Tetragonal Na2AuAlCl6 from first principles

Na2AuAlCl6 was built from Na2TlAlCl6 (P4/mmm; itself made from CsTlF3 by substitution) by replacing Tl by Au.

Method
Structure relaxed by PBEsol in the program GPAW. Relaxed separately: the machine-learned potential PET-MAD-S 1.6 and LDA (VASP).

Computing times, on virtual CPUs of a shared server
Method | k-points | One run
PBEsol (GPAW) | 6×6×3 | 3.9 min on 2 CPUs
LDA (VASP) | 6×6×3 | not given
SCAN (VASP) | 6×6×3 | not given
PET-MAD-S 1.6 | n/a | under 1 s on 1 CPU
One run is the wall time to compute the 10-atom cell from scratch, at fixed geometry with those k-points, plus any analysis of its bands, orbitals and charges, which differs between methods.

A machine-learned potential finds that this structure, once disturbed, distorts and gains at least 234 meV per atom. The density of states is a broadened average over interpolated bands, and can be 20% or more from the value at the Fermi level itself. The orbitals' densities at the program's own Fermi level add up to more than the PBEsol density of states. Two such values in three are over 10% too low, and some by half.

Structure
The crystal is tetragonal (P4/mmm). Its primitive cell in fractional coordinates:
a, b, c = 4.943, 4.943, 10.329 Å; α, β, γ = 90°, 90°, 90°
Na 0 0 0.8138
Na 0 0 0.1862
Al 0.5 0.5 0.5
Cl 0 0.5 0
Cl 0.5 0.5 0.7148
Cl 0.5 0 0
Cl 0 0.5 0.5
Cl 0.5 0.5 0.2852
Cl 0.5 0 0.5
Au 0.5 0.5 0

Stability
At 0 K, PET-MAD-S 1.6 finds it unstable, with imaginary vibration at the zone centre (down to 170i cm⁻¹).

Properties
Method | Formation energy (eV/atom) | Volume per atom (Å³) | Density of states at E_F (states/eV per atom)
PBEsol | −1.201 | 25.24 | 0.06
PET-MAD-S 1.6 | −1.382 | 25.51 | n/a
LDA | −1.308 | 24.05 | 0.06

It has no band gap in PBEsol, and the states at the Fermi level are mainly Au d, Cl p and Au s.